Relaxed structures: La6Ir2CoAu

In La6Ir2CoAu, one Au atom in 4 was replaced by Li or Pd. All runs used one cell of 40 atoms, in which the atoms and the lattice relaxed.

La6Ir2CoAu (R3), relaxed in r2SCAN (our DFT code):
{"group": "R3", "cell": {"a": 7.231, "c": 20.049}, "sites": [["Au", "3a", 0, 0, 0.9137], ["Co", "3a", 0, 0, 0.4172], ["Ir", "3a", 0, 0, 0.0721], ["Ir", "3a", 0, 0, 0.5808], ["La", "9b", 0.0032, 0.3533, 0.9999], ["La", "9b", 0.0242, 0.6872, 0.159]]}

La6Ir2CoAu (R3), relaxed in PBEsol (our DFT code):
{"group": "R3", "cell": {"a": 7.111, "c": 19.662}, "sites": [["Au", "3a", 0, 0, 0.9183], ["Co", "3a", 0, 0, 0.4206], ["Ir", "3a", 0, 0, 0.0695], ["Ir", "3a", 0, 0, 0.5769], ["La", "9b", 0.003, 0.6535, 0.8254], ["La", "9b", 0.0039, 0.3627, 0.9997]]}

La6Ir2CoAu (R3), relaxed in BEEF-vdW (VASP):
{"group": "R3", "cell": {"a": 7.263, "c": 20.371}, "sites": [["Au", "3a", 0, 0, 0.9143], ["Co", "3a", 0, 0, 0.4154], ["Ir", "3a", 0, 0, 0.0734], ["Ir", "3a", 0, 0, 0.5804], ["La", "9b", 0.0014, 0.3547, 0.0004], ["La", "9b", 0.0205, 0.6853, 0.1587]]}

La6Ir2CoAu (R3), relaxed in r2SCAN+SOC (our DFT code):
{"group": "R3", "cell": {"a": 7.229, "c": 19.957}, "sites": [["Au", "3a", 0, 0, 0.0841], ["Co", "3a", 0, 0, 0.5807], ["Ir", "3a", 0, 0, 0.4211], ["Ir", "3a", 0, 0, 0.9295], ["La", "9b", 0.0011, 0.6482, 0.1742], ["La", "9b", 0.023, 0.337, 0.3337]]}

La6Ir2CoAu (R3), relaxed in HSE06 (our DFT code):
{"group": "R3", "cell": {"a": 7.236, "c": 20.068}, "sites": [["Au", "3a", 0, 0, 0.9147], ["Co", "3a", 0, 0, 0.4163], ["Ir", "3a", 0, 0, 0.0723], ["Ir", "3a", 0, 0, 0.5805], ["La", "9b", 0.0025, 0.3534, 0.0002], ["La", "9b", 0.0247, 0.6869, 0.1588]]}

Li substituting for Au in La6Ir2CoAu (R3), 1 in 4, relaxed in r2SCAN (our DFT code):
{"group": "R3", "cell": {"a": 14.478, "c": 20.087}, "sites": [["Au", "9b", 0.166, 0.3339, 0.423], ["Co", "3a", 0, 0, 0.5889], ["Co", "9b", 0.1656, 0.83, 0.9158], ["Ir", "3a", 0, 0, 0.421], ["Ir", "3a", 0, 0, 0.9295], ["Ir", "9b", 0.1654, 0.3339, 0.2622], ["Ir", "9b", 0.1681, 0.8287, 0.7509], ["La", "9b", 0.0015, 0.3237, 0.0031], ["La", "9b", 0.0028, 0.8188, 0.9908], ["La", "9b", 0.0044, 0.6861, 0.1696], ["La", "9b", 0.0068, 0.8411, 0.6688], ["La", "9b", 0.0169, 0.1735, 0.8412], ["La", "9b", 0.1545, 0.4847, 0.845], ["La", "9b", 0.1625, 0.0079, 0.5107], ["La", "9b", 0.1653, 0.1586, 0.3349], ["Li", "3a", 0, 0, 0.0695]]}

Li substituting for Au in La6Ir2CoAu (R3), 1 in 4, relaxed in PBEsol (our DFT code):
{"group": "R3", "cell": {"a": 14.218, "c": 19.712}, "sites": [["Au", "9b", 0.1661, 0.3343, 0.4168], ["Co", "3a", 0, 0, 0.5836], ["Co", "9b", 0.1666, 0.8305, 0.9122], ["Ir", "3a", 0, 0, 0.4248], ["Ir", "3a", 0, 0, 0.9315], ["Ir", "9b", 0.1659, 0.3338, 0.265], ["Ir", "9b", 0.1689, 0.8291, 0.7554], ["La", "9b", 0.0021, 0.1767, 0.1781], ["La", "9b", 0.0023, 0.8158, 0.993], ["La", "9b", 0.0029, 0.3194, 0.0024], ["La", "9b", 0.0061, 0.6809, 0.1713], ["La", "9b", 0.0105, 0.1697, 0.8416], ["La", "9b", 0.0128, 0.8468, 0.6685], ["La", "9b", 0.1664, 0.0058, 0.5104], ["La", "9b", 0.1669, 0.154, 0.3349], ["Li", "3a", 0, 0, 0.0685]]}

Li substituting for Au in La6Ir2CoAu (R3), 1 in 4, relaxed in BEEF-vdW (VASP):
{"group": "R3", "cell": {"a": 14.526, "c": 20.322}, "sites": [["Au", "9b", 0.1666, 0.3357, 0.4207], ["Co", "3a", 0, 0, 0.5865], ["Co", "9b", 0.1672, 0.8303, 0.9164], ["Ir", "3a", 0, 0, 0.4214], ["Ir", "3a", 0, 0, 0.9331], ["Ir", "9b", 0.1656, 0.3336, 0.2611], ["Ir", "9b", 0.1679, 0.8312, 0.7533], ["La", "9b", 0.0019, 0.8156, 0.9952], ["La", "9b", 0.002, 0.322, 0.0014], ["La", "9b", 0.0029, 0.6809, 0.1722], ["La", "9b", 0.0103, 0.8444, 0.6675], ["La", "9b", 0.0138, 0.17, 0.8435], ["La", "9b", 0.1577, 0.4909, 0.8424], ["La", "9b", 0.1653, 0.1568, 0.3337], ["La", "9b", 0.1658, 0.0085, 0.509], ["Li", "3a", 0, 0, 0.0672]]}

Li substituting for Au in La6Ir2CoAu (R3), 1 in 4, relaxed in r2SCAN+SOC (our DFT code):
{"group": "R3", "cell": {"a": 14.467, "c": 20.011}, "sites": [["Au", "9b", 0.1657, 0.3336, 0.4202], ["Co", "3a", 0, 0, 0.5863], ["Co", "9b", 0.1661, 0.8303, 0.9134], ["Ir", "3a", 0, 0, 0.4235], ["Ir", "3a", 0, 0, 0.9296], ["Ir", "9b", 0.1655, 0.3338, 0.2646], ["Ir", "9b", 0.1686, 0.8279, 0.7528], ["La", "9b", 0.0018, 0.3217, 0.0035], ["La", "9b", 0.0031, 0.8184, 0.9906], ["La", "9b", 0.0059, 0.685, 0.1696], ["La", "9b", 0.0087, 0.8425, 0.6691], ["La", "9b", 0.0147, 0.1726, 0.8407], ["La", "9b", 0.1549, 0.4873, 0.8455], ["La", "9b", 0.1638, 0.0066, 0.511], ["La", "9b", 0.1659, 0.1566, 0.3354], ["Li", "3a", 0, 0, 0.0684]]}

Li substituting for Au in La6Ir2CoAu (R3), 1 in 4, relaxed in HSE06 (our DFT code):
{"group": "R3", "cell": {"a": 14.49, "c": 20.095}, "sites": [["Au", "9b", 0.1661, 0.334, 0.4215], ["Co", "3a", 0, 0, 0.5879], ["Co", "9b", 0.1659, 0.8304, 0.9167], ["Ir", "3a", 0, 0, 0.4215], ["Ir", "3a", 0, 0, 0.929], ["Ir", "9b", 0.1659, 0.334, 0.2622], ["Ir", "9b", 0.1685, 0.8292, 0.7515], ["La", "9b", 0.0011, 0.323, 0.0022], ["La", "9b", 0.0023, 0.8195, 0.9919], ["La", "9b", 0.0025, 0.6843, 0.1708], ["La", "9b", 0.008, 0.8416, 0.668], ["La", "9b", 0.0167, 0.1735, 0.8411], ["La", "9b", 0.1542, 0.485, 0.8453], ["La", "9b", 0.1626, 0.0083, 0.5104], ["La", "9b", 0.1653, 0.158, 0.3346], ["Li", "3a", 0, 0, 0.0704]]}

Pd substituting for Au in La6Ir2CoAu (R3), 1 in 4, relaxed in r2SCAN (our DFT code):
{"group": "R3", "cell": {"a": 14.435, "c": 19.978}, "sites": [["Au", "9b", 0.1666, 0.8331, 0.4188], ["Co", "3a", 0, 0, 0.5822], ["Co", "9b", 0.166, 0.3344, 0.9155], ["Ir", "3a", 0, 0, 0.4198], ["Ir", "3a", 0, 0, 0.9284], ["Ir", "9b", 0.0009, 0.5012, 0.9278], ["Ir", "9b", 0.1659, 0.3339, 0.7534], ["La", "9b", 0.0023, 0.828, 0.0029], ["La", "9b", 0.0026, 0.3252, 0.9994], ["La", "9b", 0.0096, 0.8437, 0.6665], ["La", "9b", 0.0108, 0.1683, 0.8414], ["La", "9b", 0.0119, 0.6705, 0.8421], ["La", "9b", 0.1599, 0.4932, 0.839], ["La", "9b", 0.1661, 0.011, 0.5073], ["La", "9b", 0.1688, 0.1579, 0.3333], ["Pd", "3a", 0, 0, 0.0841]]}

Pd substituting for Au in La6Ir2CoAu (R3), 1 in 4, relaxed in PBEsol (our DFT code):
{"group": "R3", "cell": {"a": 14.218, "c": 19.597}, "sites": [["Au", "9b", 0.0008, 0.5004, 0.0822], ["Co", "3a", 0, 0, 0.58], ["Co", "9b", 0.1657, 0.3341, 0.9128], ["Ir", "3a", 0, 0, 0.4227], ["Ir", "3a", 0, 0, 0.9301], ["Ir", "9b", 0.0012, 0.5013, 0.9299], ["Ir", "9b", 0.1661, 0.3338, 0.7561], ["La", "9b", 0.0024, 0.172, 0.1727], ["La", "9b", 0.0025, 0.3217, 0.9996], ["La", "9b", 0.0031, 0.8255, 0.0031], ["La", "9b", 0.0065, 0.1655, 0.8413], ["La", "9b", 0.0075, 0.6677, 0.8422], ["La", "9b", 0.0122, 0.8469, 0.6669], ["La", "9b", 0.1687, 0.0096, 0.5077], ["La", "9b", 0.1693, 0.1541, 0.3333], ["Pd", "3a", 0, 0, 0.0818]]}

Pd substituting for Au in La6Ir2CoAu (R3), 1 in 4, relaxed in BEEF-vdW (VASP):
{"group": "R3", "cell": {"a": 14.497, "c": 20.289}, "sites": [["Au", "9b", 0.0017, 0.5008, 0.0854], ["Co", "3a", 0, 0, 0.585], ["Co", "9b", 0.1657, 0.3346, 0.9167], ["Ir", "3a", 0, 0, 0.4202], ["Ir", "3a", 0, 0, 0.9277], ["Ir", "9b", 0.0016, 0.5012, 0.9269], ["Ir", "9b", 0.1668, 0.3337, 0.7537], ["La", "9b", 0.0005, 0.3226, 0.9992], ["La", "9b", 0.0008, 0.1724, 0.1722], ["La", "9b", 0.0037, 0.8266, 0.0022], ["La", "9b", 0.0092, 0.1671, 0.8416], ["La", "9b", 0.0096, 0.8433, 0.6667], ["La", "9b", 0.01, 0.6681, 0.8419], ["La", "9b", 0.1668, 0.0103, 0.5081], ["La", "9b", 0.1681, 0.1548, 0.3325], ["Pd", "3a", 0, 0, 0.0831]]}

Pd substituting for Au in La6Ir2CoAu (R3), 1 in 4, relaxed in r2SCAN+SOC (our DFT code):
{"group": "R3", "cell": {"a": 14.443, "c": 19.905}, "sites": [["Au", "9b", 0.0002, 0.5002, 0.0843], ["Co", "3a", 0, 0, 0.5808], ["Co", "9b", 0.1659, 0.3341, 0.9141], ["Ir", "3a", 0, 0, 0.4209], ["Ir", "3a", 0, 0, 0.9289], ["Ir", "9b", 0.0008, 0.501, 0.929], ["Ir", "9b", 0.1662, 0.3341, 0.7544], ["La", "9b", 0.0007, 0.1734, 0.1726], ["La", "9b", 0.0026, 0.8277, 0.0029], ["La", "9b", 0.0027, 0.3244, 0.9997], ["La", "9b", 0.0093, 0.1675, 0.841], ["La", "9b", 0.01, 0.8443, 0.6669], ["La", "9b", 0.0103, 0.6695, 0.8419], ["La", "9b", 0.1669, 0.0103, 0.5072], ["La", "9b", 0.1691, 0.1573, 0.3336], ["Pd", "3a", 0, 0, 0.0838]]}

Pd substituting for Au in La6Ir2CoAu (R3), 1 in 4, relaxed in HSE06 (our DFT code):
{"group": "R3", "cell": {"a": 14.452, "c": 20.0}, "sites": [["Au", "9b", 0.1666, 0.8329, 0.4182], ["Co", "3a", 0, 0, 0.583], ["Co", "9b", 0.1659, 0.334, 0.9168], ["Ir", "3a", 0, 0, 0.4198], ["Ir", "3a", 0, 0, 0.9275], ["Ir", "9b", 0.0008, 0.501, 0.9275], ["Ir", "9b", 0.1661, 0.334, 0.7533], ["La", "9b", 0.0022, 0.3249, 0.9992], ["La", "9b", 0.0022, 0.8284, 0.0025], ["La", "9b", 0.01, 0.8436, 0.6661], ["La", "9b", 0.0113, 0.1687, 0.8415], ["La", "9b", 0.0126, 0.6708, 0.8423], ["La", "9b", 0.1597, 0.4918, 0.8395], ["La", "9b", 0.1657, 0.0111, 0.5074], ["La", "9b", 0.1685, 0.1581, 0.3333], ["Pd", "3a", 0, 0, 0.0843]]}
